Cd2GeSiAs4 (P1)

This crystal was derived from Hg2GeSiAs4 (I-4) by rearranging the Si and Hg atoms into a pattern of space group P1, then replacing Hg by Cd.

Method
Structure relaxed by r2SCAN in the program VASP. Relaxed separately: PBEsol (VASP) and the machine-learned potential PET-OMat-S.

Computing times, on virtual CPUs of a shared Intel Xeon server
Method | k-points | One run
r2SCAN (VASP) | 5×5×4 | 7 min on 16 CPUs
PBEsol (VASP) | 5×5×4 | 3.2 min on 8 CPUs
HSE06 (VASP) | 3×3×2 | 16 min on 16 CPUs
PET-OMat-S | n/a | under 1 s on 1 CPU
One run is the wall time to compute the 16-atom cell from scratch, at fixed geometry with those k-points, plus any analysis of its bands, orbitals and charges, which differs between methods.

The density of states is a broadened average over interpolated bands, and can be 20% or more from the value at the Fermi level itself.

Structure
The crystal is triclinic (P1). Its primitive cell in fractional coordinates:
a, b, c = 7.148, 7.176, 8.315 Å; α, β, γ = 90.02°, 89.83°, 70.26°
Si 0.4889 0.0057 0.2403
Si 0.9867 0.0061 0.0009
Cd 0.0038 0.4958 0.7637
Cd 0.5067 0.4959 0.4956
Cd 0.9948 0.4948 0.2471
Cd 0.5041 0.008 0.7515
Ge 0.4984 0.4762 0.0046
Ge 0.0047 0.0213 0.497
As 0.3642 0.8661 0.0133
As 0.8882 0.37 0.5064
As 0.8574 0.8873 0.2417
As 0.3814 0.3902 0.7618
As 0.3767 0.8894 0.4786
As 0.8631 0.3564 0.0034
As 0.38 0.3536 0.2413
As 0.9008 0.8835 0.7527

Stability
At 0 K, PET-OMat-S finds no imaginary vibration at the zone centre.

Properties
Formation energy (eV/atom): r2SCAN gives −0.082, PBEsol gives 0.011, PET-OMat-S gives −0.023
Volume per atom (Å³): r2SCAN gives 25.09, PBEsol gives 24.82, PET-OMat-S gives 26.08
Bulk modulus (GPa): PET-OMat-S gives 50
Density of states within 0.4 eV of E_F (states/eV per atom): r2SCAN gives 0.18, PBEsol gives 0.21

It has no band gap in r2SCAN.